BaPbTa15O32 (R3)

BaPbTa15O32 was built from Ba2Ta15O32 (R-3) by replacing 50% of the Ba by Pb in an ordered pattern.

r2SCAN: meta-GGA DFT (our DFT code), gave the structure
HSE06: hybrid DFT (our DFT code), relaxed for itself
MACE-MPA-0: machine-learned potential, relaxed for itself

Computing times, on virtual CPUs of a shared AMD EPYC server
Method | k-points | One run
r2SCAN (our DFT code) | 4×4×4 | 3.8 min on 2 CPUs
LAK (VASP) | 4×4×4 | not given
HSE06 (our DFT code) | 4×4×4 | 4.6 min on 16 CPUs
HSEsol (our DFT code) | 4×4×4 | 3.9 min on 16 CPUs
MACE-MPA-0 | n/a | 1.2 s on 1 CPU
One run is the wall time to compute the 49-atom cell from scratch, at fixed geometry with those k-points, plus any analysis of its bands, orbitals and charges, which differs between methods.

HSE06 tends to make a metal's bands too wide and its moments too large, so a GGA is often nearer to measurement. The density of states is a broadened average over interpolated bands, and can be 20% or more from the value at the Fermi level itself.

data_BaPbTa15O32
_symmetry_space_group_name_H-M 'R3'
_symmetry_Int_Tables_number 146
_cell_length_a 7.799
_cell_length_b 7.799
_cell_length_c 35.569
_cell_angle_alpha 90
_cell_angle_beta 90
_cell_angle_gamma 120
loop_
_atom_site_label
_atom_site_fract_x
_atom_site_fract_y
_atom_site_fract_z
O1 0.4633 0.1187 0.3013
O2 0.2042 0.2145 0.0315
O3 0.1718 0.229 0.2947
O4 0.4922 0.1019 0.0403
O5 0.4308 0.2757 0.2296
O6 0.2368 0.0598 0.1041
O7 0.1288 0.43 0.2357
O8 0.0945 0.6356 0.0993
O9 0.4994 0.0954 0.1668
O10 0.1657 0.2377 0.1669
O11 0 0 0.2384
O12 0 0 0.7624
Pb1 0 0 0.3484
Ba1 0 0 0.6412
Ta1 0.1914 0.2149 0.5323
Ta2 0.2152 0.0244 0.4676
Ta3 0 0 0.8609
Ta4 0 0 0.1383
Ta5 0.4043 0.2678 0.0676
Ta6 0.2666 0.0708 0.2654
Ta7 0 0 0.0007

At 0 K, r2SCAN finds a vibration that is very soft or unstable.

Formation energy (eV/atom): r2SCAN gives −2.908, HSE06 gives −2.754, MACE-MPA-0 gives −2.827
Volume per atom (Å³): r2SCAN gives 12.75, HSE06 gives 12.78, MACE-MPA-0 gives 13.04
Density of states within 0.4 eV of E_F (states/eV per atom): r2SCAN gives 0.16, HSE06 gives 0.11

It has no band gap in r2SCAN, and the states at the Fermi level are mainly Ta d. It has none in HSE06 or HSEsol either.